Lu2ErFe (Pnma)

The starting structure is that of Lu3Co (Pnma), with the Lu on one of its sites replaced by Er, and Co replaced by Fe.

Method
VASP relaxed the atoms and the lattice in PBE, with PBE PAW potentials (Fe_pv, Er_3, Lu_3), a 520 eV cutoff, Gaussian smearing of 0.1 eV and 4×3×4 k-points along the computed cell's own vectors. The spins are collinear and spin–orbit coupling is left out, so no moment has an orbital part. An atom's moment is the part within a sphere round it, so the atoms' moments needn't add up to the cell's.

Computing times, on virtual CPUs of a shared Intel Xeon server
Method | k-points | Work | Runs | Total CPU time
PBE (VASP) | 4×3×4 | 1 cell of 16 atoms, relaxed | 5 | 4.4 h
A total includes any relaxation, mostly from another method's geometry, and further runs for band edges, spin states, other properties or references, whose cells and meshes can differ.

The 4f electrons of Er are frozen in the core, as in Er³⁺, so no computed moment includes theirs. By Hund's rules the free ion has 9 μB, from spin and orbit together, and a crystal's field can lower that. The PBE formation energy is against the pure elements, each relaxed by the same method, and has no fitted corrections. In a test on known compounds, such values lay typically 0.05 eV per atom from measured enthalpies, and over 0.18 in one case of ten. It doesn't show whether the crystal is stable against other compounds.

Structure
The crystal is orthorhombic, Pnma (No. 62), with a = 6.968 Å, b = 8.916 Å, c = 6.122 Å. These and the sites are of the conventional cell, and the computed one has 16 atoms.

Element | Site | Position | Spin moment in PBE, without the 4f electrons of Er (μB)
Fe | 4c | 0.3875, 1/4, 0.4652 | 0.00
Er | 4c | 0.0463, 1/4, 0.6338 | 0.00
Lu | 8d | 0.1741, 0.0656, 0.1706 | 0.00

Results
Net spin moment of the 16-atom cell, without the 4f electrons of Er: PBE gives 0.00 μB
Formation energy: PBE gives −0.055 eV/atom
Volume: PBE gives 23.77 Å³ per atom

In PBE the state given has no atom with a moment of 0.1 μB or more, and no gap or one of under 0.1 eV. Its spins started with sizes of 3 μB on Fe. The crystal was first relaxed from a start with parallel spins, and two other patterns of signs were then tried at that geometry. Both ended with much the same moments as the first. An order that wasn't tried may lie lower. The relaxation kept the symmetry of the atoms and their starting spins. Any distortions of under 0.02 Å were then averaged out.